Tetragonal Sr2ScNbO6 from first principles

This crystal was modelled from Sr2FeNbO6 (I4/m) by replacing Fe by Sc, then rearranging the Sc and Nb atoms into a pattern of space group P4/mbm.

How was it computed?
HSE06: hybrid DFT (VASP), gave the structure
r2SCAN: meta-GGA DFT (VASP), relaxed for itself

Computing times, on virtual CPUs of a shared Intel Xeon server
Method | k-points | One run
HSE06 (VASP) | 3×3×2 | 11 min on 16 CPUs
r2SCAN (VASP) | 4×4×3 | 5.3 min on 2 CPUs
TPSS (VASP) | 4×4×3 | 7.6 min on 2 CPUs
HSEsol (VASP) | 2×2×2 | 6.5 min on 16 CPUs
One run is the wall time to compute the 20-atom cell from scratch, at fixed geometry with those k-points, plus any analysis of its bands, orbitals and charges, which differs between methods. Semilocal runs correct the energies, forces and stresses of HSE06 (VASP) for a coarse k-mesh, and a single run's time leaves them out.

A machine-learned potential finds that this structure, once disturbed, distorts and gains at least 7 meV per atom. The HSE06 k-mesh is coarse, which can put its gap about 0.05 eV off.

Where are the atoms?
The crystal is tetragonal (P4/mbm). Its primitive cell in extended XYZ format, in Å:
20
Lattice="0 5.6766 0 5.6766 0 0 0 0 -8.1719" pbc="T T T"
O 0 0 -5.956
O 2.838 2.838 -2.118
O 0 0 -2.118
O 2.838 2.838 -5.956
O 1.174 1.664 -8.123
O 4.054 4.461 -4.037
O 1.623 1.216 -4.037
O 4.503 4.012 -8.123
O 4.012 1.174 -8.123
O 1.216 4.054 -4.037
O 4.461 1.623 -4.037
O 1.664 4.503 -8.123
Sc 0 0 -8.123
Sc 2.838 2.838 -8.123
Nb 2.838 2.838 -4.037
Nb 0 0 -4.037
Sr 0 2.838 -6.263
Sr 2.838 0 -1.811
Sr 2.838 0 -6.263
Sr 0 2.838 -1.811

What does the calculation predict?
Property | HSE06 | r2SCAN
Band gap (eV) | 2.25 | 1.19
Formation energy (eV/atom) | −3.233 | −3.405
Volume per atom (Å³) | 13.17 | 13.25

In HSE06 the gap is direct in this ordered cell; the valence edge is mainly O p; the conduction edge is mainly Nb d.

What has been measured?
A sample of this composition has been made, with a cell that fits P21/c (Barnes et al., 2006).

What is known of its stability?
At 0 K, the machine-learned potential SevenNet-l3i5 finds it unstable, with imaginary vibration at the zone centre (down to 188i cm⁻¹). In HSE06 another ordering, of space group I4/m, lies 63 meV/atom lower.